Relaxed structures: SiC

The amount of F in SiC was varied, by putting it in place of one C atom (site 1 of 8) in cells of 48 and 16 atoms. In each cell the atoms and the lattice relaxed.

F substituting for C (site 1 of 8) in SiC (R3m), 4.17% F, spin-polarized, relaxed in r2SCAN:
48
Lattice="4.6501 -2.6848 0.0064 -4.6245 -2.6404 -0.0032 1.5295 -0.883 -20.3375" pbc="T T T"
Si 3.102 -3.526 -20.3
Si 1.512 -0.908 -20.303
Si 0.046 -3.567 -20.022
C -1.541 -2.651 -19.696
C 1.577 -2.653 -19.58
C 4.645 -2.71 -19.577
Si -1.54 -2.651 -17.736
Si 1.576 -2.659 -17.695
Si 4.65 -2.705 -17.692
C -1.511 -4.424 -17.095
C 1.574 -4.449 -17.101
C 0.01 -1.79 -17.095
Si -1.523 -4.424 -15.191
Si 1.57 -4.446 -15.191
Si 0.004 -1.779 -15.191
C -1.539 -2.651 -14.569
C 1.554 -2.667 -14.575
C 4.646 -2.683 -14.572
Si 1.547 -2.663 -12.676
Si 4.639 -2.678 -12.673
Si -1.546 -2.648 -12.675
C 3.091 -3.554 -12.056
C 0 -3.54 -12.059
C 1.532 -0.885 -12.059
Si 3.085 -3.55 -10.167
Si -0.005 -3.537 -10.169
Si 1.526 -0.882 -10.17
C -1.554 -4.412 -9.546
C 1.541 -4.43 -9.543
C -0.022 -1.759 -9.546
Si -1.56 -4.406 -7.664
Si 1.538 -4.428 -7.659
Si -0.03 -1.757 -7.664
C -0.015 -5.299 -7.04
C -1.569 -2.635 -7.012
C 1.515 -2.648 -7.04
Si 4.609 -2.666 -5.168
Si 1.522 -2.644 -5.171
Si -1.573 -2.632 -5.117
C -0.003 -3.538 -4.482
C 3.068 -3.519 -4.525
C 1.49 -0.883 -4.528
Si 0.37 -3.754 -2.665
Si 2.906 -3.514 -2.659
Si -3.22 -3.386 -2.666
C 4.489 -2.743 -1.871
C 1.528 -2.501 -1.874
F -1.186 -2.855 -1.296

F substituting for C (site 1 of 8) in SiC (R3m), 4.17% F, spin-polarized, relaxed in PBEsol:
48
Lattice="4.6482 -2.6837 0.0105 -4.625 -2.6434 -0.0053 1.5151 -0.8747 -20.3044" pbc="T T T"
Si 3.093 -3.522 -20.268
Si 1.506 -0.904 -20.274
Si 0.036 -3.563 -19.99
C -1.551 -2.647 -19.676
C 4.636 -2.705 -19.552
C 1.57 -2.648 -19.558
Si 1.565 -2.655 -17.667
Si 4.639 -2.698 -17.662
Si -1.549 -2.648 -17.714
C -1.522 -4.42 -17.074
C 1.562 -4.444 -17.079
C -0.001 -1.785 -17.074
Si -1.534 -4.421 -15.168
Si 1.558 -4.442 -15.166
Si -0.007 -1.774 -15.168
C 1.543 -2.662 -14.555
C -1.551 -2.647 -14.55
C 4.634 -2.675 -14.55
Si 1.537 -2.659 -12.654
Si -1.555 -2.645 -12.655
Si 4.628 -2.672 -12.649
C -0.01 -3.537 -12.04
C 3.081 -3.549 -12.035
C 1.523 -0.88 -12.04
Si 1.518 -0.878 -10.151
Si -0.014 -3.534 -10.149
Si 3.076 -3.546 -10.146
C -1.563 -4.411 -9.528
C 1.532 -4.427 -9.523
C -0.029 -1.755 -9.528
Si -1.568 -4.406 -7.648
Si 1.529 -4.425 -7.642
Si -0.036 -1.753 -7.648
C -0.023 -5.296 -7.019
C -1.575 -2.633 -6.998
C 1.507 -2.646 -7.019
Si 1.511 -2.64 -5.152
Si 4.599 -2.659 -5.146
Si -1.583 -2.629 -5.111
C -0.019 -3.531 -4.457
C 3.057 -3.516 -4.506
C 1.482 -0.876 -4.512
Si -3.215 -3.391 -2.654
Si 0.308 -3.72 -2.631
Si 2.91 -3.518 -2.644
C 4.492 -2.74 -1.866
C 1.528 -2.507 -1.871
F -1.159 -2.873 -1.336
